Relaxed structures: Cd4Hg3Se3Te4

One point defect at a time was put into Cd4Hg3Se3Te4: Te vacancy (site 1 of 4); Te vacancy (site 4 of 4). The perfect cell has 42 atoms. Its lattice was held, and the atoms relaxed.

Cd4Hg3Se3Te4 (Cm), relaxed in r2SCAN:
{"group": "Cm", "cell": {"a": 7.827, "b": 4.519, "c": 25.907, "beta": 95.78}, "sites": [["Cd", "2a", 0.0705, 0.5, 0.7116], ["Cd", "2a", 0.1428, 0, 0.4285], ["Cd", "2a", 0.2814, 0, 0.8444], ["Cd", "2a", 0.4982, 0.5, 0.9947], ["Hg", "2a", 0.2152, 0.5, 0.1455], ["Hg", "2a", 0.3597, 0.5, 0.579], ["Hg", "2a", 0.4319, 0, 0.2954], ["Se", "2a", 0.1051, 0.5, 0.8152], ["Se", "2a", 0.3943, 0.5, 0.683], ["Se", "2a", 0.4664, 0, 0.3994], ["Te", "2a", 0.0349, 0, 0.1046], ["Te", "2a", 0.1796, 0, 0.5389], ["Te", "2a", 0.2517, 0.5, 0.2549], ["Te", "2a", 0.3183, 0, 0.9549]]}

Cd4Hg3Se3Te4 (started in Cm), relaxed in PBEsol (doubtful: it relaxed to a cell whose proportions differ from the given one's by over 8%):
{"group": "R3m", "cell": {"a": 4.478, "c": 76.64}, "sites": [["Cd", "3a", 0, 0, 0.1429], ["Cd", "3a", 0, 0, 0.2815], ["Cd", "3a", 0, 0, 0.5706], ["Cd", "3a", 0, 0, 0.9983], ["Hg", "3a", 0, 0, 0.4319], ["Hg", "3a", 0, 0, 0.7152], ["Hg", "3a", 0, 0, 0.8598], ["Se", "3a", 0, 0, 0.4665], ["Se", "3a", 0, 0, 0.6052], ["Se", "3a", 0, 0, 0.8944], ["Te", "3a", 0, 0, 0.0349], ["Te", "3a", 0, 0, 0.1796], ["Te", "3a", 0, 0, 0.3184], ["Te", "3a", 0, 0, 0.7516]]}

Cd4Hg3Se3Te4 (Cm), relaxed in r2SCAN+rVV10:
{"group": "Cm", "cell": {"a": 7.779, "b": 4.491, "c": 25.74, "beta": 95.78}, "sites": [["Cd", "2a", 0.0018, 0, 0.0053], ["Cd", "2a", 0.2187, 0.5, 0.1559], ["Cd", "2a", 0.3572, 0.5, 0.5716], ["Cd", "2a", 0.4296, 0, 0.2886], ["Hg", "2a", 0.0681, 0.5, 0.7044], ["Hg", "2a", 0.1402, 0, 0.4209], ["Hg", "2a", 0.2848, 0, 0.8543], ["Se", "2a", 0.0335, 0.5, 0.6004], ["Se", "2a", 0.1056, 0, 0.3168], ["Se", "2a", 0.395, 0, 0.1848], ["Te", "2a", 0.1818, 0.5, 0.0453], ["Te", "2a", 0.2483, 0, 0.745], ["Te", "2a", 0.3204, 0.5, 0.4612], ["Te", "2a", 0.4651, 0.5, 0.8954]]}

A neutral Te vacancy (site 1 of 4) in Cd4Hg3Se3Te4 (Cm), 42-atom cell, relaxed in r2SCAN:
41
Lattice="0 7.8275 0 6.7788 -3.9137 0 -2.2596 -1.3046 -25.7755" pbc="T T T"
Te 2.524 -3.829 -24.833
Te -2.054 4.1 -24.833
Te 0.185 0.107 -24.741
Cd 0.097 0.056 -21.869
Cd 4.64 0.109 -21.942
Cd 2.414 3.964 -21.942
Se 4.631 -2.512 -21.124
Se 2.368 1.367 -21.117
Se 0.14 5.267 -21.124
Cd 4.577 -2.556 -18.418
Cd 2.319 1.339 -18.414
Cd 0.075 5.242 -18.418
Se 4.583 2.646 -17.662
Se 2.316 -1.267 -17.622
Se 0.06 2.639 -17.622
Hg 4.527 2.614 -14.96
Hg 2.264 -1.301 -14.902
Hg 0.005 2.611 -14.902
Te 4.522 0.012 -13.853
Te 2.271 3.91 -13.853
Te -0.014 -0.008 -13.847
Cd -0.122 -0.07 -10.961
Cd 4.47 -0.055 -10.965
Cd 2.187 3.899 -10.965
Se 2.162 1.248 -10.27
Se 4.431 -2.636 -10.128
Se -0.067 5.155 -10.128
Hg 1.946 1.123 -7.618
Hg 4.417 -2.528 -7.369
Hg 0.02 5.089 -7.369
Te 4.361 2.518 -6.734
Te 2.121 -1.31 -6.228
Te -0.074 2.492 -6.228
Hg 3.924 2.265 -4.028
Hg 1.628 -0.702 -3.18
Hg 0.206 1.761 -3.18
Te 4.52 -0.215 -2.803
Te 2.074 4.022 -2.803
Cd 0.277 0.16 -0.25
Cd 4.714 0.14 -0.026
Cd 2.478 4.012 -0.026

A neutral Te vacancy (site 1 of 4) in Cd4Hg3Se3Te4 (Cm), 42-atom cell, relaxed in PBEsol:
41
Lattice="0 7.7557 0 6.7166 -3.8779 0 -2.2389 -1.2926 -25.5465" pbc="T T T"
Cd 2.453 -1.149 -25.53
Cd 0.231 2.699 -25.53
Te 2.569 -3.814 -24.656
Te -2.019 4.132 -24.656
Te 0.157 0.091 -24.559
Cd 4.607 0.127 -21.793
Cd 2.414 3.926 -21.793
Cd 0.094 0.054 -21.72
Se 4.597 -2.474 -20.96
Se 2.347 1.355 -20.954
Se 0.156 5.218 -20.96
Cd 4.536 -2.531 -18.278
Cd 2.297 1.326 -18.274
Cd 0.076 5.193 -18.278
Se 2.294 -1.256 -17.459
Se 0.06 2.615 -17.459
Se 4.54 2.621 -17.505
Hg 2.247 -1.287 -14.77
Hg 0.01 2.59 -14.77
Hg 4.491 2.593 -14.831
Te -0.013 -0.007 -13.705
Te 4.482 0.015 -13.713
Te 2.254 3.874 -13.713
Cd 4.409 -0.059 -10.855
Cd 2.153 3.848 -10.855
Cd -0.134 -0.078 -10.848
Se 2.124 1.226 -10.134
Se 4.374 -2.617 -10.003
Se -0.08 5.097 -10.003
Hg 1.927 1.113 -7.496
Hg 4.38 -2.528 -7.282
Hg 0.001 5.057 -7.282
Te 4.304 2.485 -6.635
Te 2.096 -1.31 -6.115
Te -0.087 2.47 -6.115
Hg 3.861 2.229 -3.937
Hg 1.624 -0.726 -3.162
Hg 0.183 1.77 -3.162
Te 4.476 -0.234 -2.749
Te 2.035 3.994 -2.749
Cd 0.309 0.179 -0.49

A neutral Te vacancy (site 4 of 4) in Cd4Hg3Se3Te4 (Cm), 42-atom cell, relaxed in r2SCAN:
41
Lattice="0 7.8275 0 6.7788 -3.9137 0 -2.2596 -1.3046 -25.7755" pbc="T T T"
Cd 1.669 -0.773 -25.174
Cd 0.165 1.832 -25.174
Te 4.517 -0.213 -24.703
Te 2.074 4.018 -24.703
Cd 0.258 0.149 -22.236
Cd 4.709 0.131 -21.905
Cd 2.468 4.013 -21.905
Se 4.775 -2.54 -21.218
Se 0.188 5.405 -21.218
Se 2.428 1.402 -21.147
Cd 4.692 -2.558 -18.514
Cd 2.359 1.362 -18.456
Cd 0.13 5.342 -18.514
Se 2.413 -1.251 -17.71
Se 0.123 2.715 -17.71
Se 4.632 2.674 -17.702
Hg 2.342 -1.275 -15
Hg 0.067 2.666 -15
Hg 4.595 2.653 -14.996
Te 0.074 0.043 -13.939
Te 4.583 0.044 -13.913
Te 2.329 3.947 -13.913
Cd -0.008 -0.005 -11.057
Cd 4.499 0 -11.03
Cd 2.249 3.896 -11.03
Se 4.508 -2.613 -10.249
Se 2.231 1.288 -10.221
Se -0.009 5.211 -10.249
Hg 4.45 -2.582 -7.543
Hg 2.126 1.227 -7.494
Hg -0.012 5.145 -7.543
Te 4.442 2.565 -6.59
Te 2.197 -1.369 -6.382
Te -0.087 2.587 -6.382
Hg 4.234 2.445 -3.818
Hg 2.244 -1.44 -3.473
Hg -0.125 2.664 -3.473
Te -0.169 -0.098 -2.796
Te 4.362 0.022 -2.371
Te 2.2 3.767 -2.371
Cd 6.239 3.602 -0.067

A neutral Te vacancy (site 4 of 4) in Cd4Hg3Se3Te4 (Cm), 42-atom cell, relaxed in PBEsol (doubtful: it relaxed to a cell whose proportions differ from the given one's by over 8%):
41
Lattice="0 7.7557 0 6.7166 -3.8779 0 -2.2389 -1.2926 -25.5465" pbc="T T T"
Cd 1.643 -0.773 -24.935
Cd 0.152 1.809 -24.935
Te 4.465 -0.238 -24.495
Te 2.026 3.986 -24.495
Cd 0.266 0.154 -22.107
Cd 4.673 0.132 -21.718
Cd 2.451 3.981 -21.718
Se 4.744 -2.516 -21.051
Se 0.193 5.367 -21.051
Se 2.409 1.391 -20.978
Cd 4.651 -2.537 -18.369
Cd 0.128 5.296 -18.369
Cd 2.335 1.348 -18.309
Se 2.392 -1.241 -17.555
Se 0.121 2.692 -17.555
Se 4.587 2.648 -17.547
Hg 2.321 -1.263 -14.874
Hg 0.067 2.641 -14.874
Hg 4.551 2.627 -14.87
Te 0.074 0.042 -13.814
Te 4.542 0.043 -13.786
Te 2.308 3.912 -13.786
Cd -0.008 -0.004 -10.963
Cd 4.459 0 -10.934
Cd 2.229 3.862 -10.934
Se 4.469 -2.591 -10.146
Se 2.211 1.277 -10.117
Se -0.009 5.165 -10.146
Hg 4.411 -2.583 -7.471
Hg -0.031 5.111 -7.471
Hg 2.109 1.218 -7.426
Te 4.394 2.537 -6.484
Te 2.177 -1.361 -6.317
Te -0.09 2.566 -6.317
Hg 4.218 2.435 -3.72
Hg 2.236 -1.419 -3.456
Hg -0.111 2.646 -3.456
Te -0.152 -0.088 -2.767
Te 4.331 0.013 -2.319
Te 2.177 3.745 -2.319
Cd 6.155 3.553 -0.062

A neutral Te vacancy (site 4 of 4) in Cd4Hg3Se3Te4 (Cm), 42-atom cell, relaxed in r2SCAN+rVV10:
41
Lattice="0 7.7794 0 6.7372 -3.8897 0 -2.2457 -1.2966 -25.6086" pbc="T T T"
Cd 1.634 -0.799 -24.983
Cd 0.125 1.815 -24.983
Te 4.472 -0.221 -24.539
Te 2.044 3.984 -24.539
Cd 0.253 0.146 -22.214
Cd 4.681 0.132 -21.746
Cd 2.455 3.988 -21.746
Se 4.763 -2.532 -21.101
Se 0.189 5.391 -21.101
Se 2.395 1.383 -21.028
Cd 4.67 -2.549 -18.412
Cd 2.333 1.347 -18.351
Cd 0.127 5.319 -18.412
Se 2.404 -1.249 -17.606
Se 0.12 2.706 -17.606
Se 4.596 2.653 -17.6
Hg 2.331 -1.27 -14.916
Hg 4.566 2.636 -14.913
Hg 0.066 2.654 -14.916
Te 0.076 0.044 -13.854
Te 4.555 0.045 -13.819
Te 2.317 3.922 -13.819
Cd -0.002 -0.001 -10.99
Cd 4.473 0.005 -10.954
Cd 2.241 3.872 -10.954
Se 4.488 -2.594 -10.18
Se -0.003 5.184 -10.18
Se 2.22 1.282 -10.141
Hg 4.432 -2.56 -7.493
Hg -0.001 5.118 -7.493
Hg 2.111 1.219 -7.43
Te 4.421 2.552 -6.542
Te 2.193 -1.362 -6.318
Te -0.083 2.58 -6.318
Hg 4.202 2.426 -3.787
Hg 2.244 -1.431 -3.433
Hg -0.118 2.659 -3.433
Te -0.165 -0.095 -2.783
Te 4.338 0.029 -2.319
Te 2.194 3.743 -2.319
Cd 6.211 3.586 -0.064
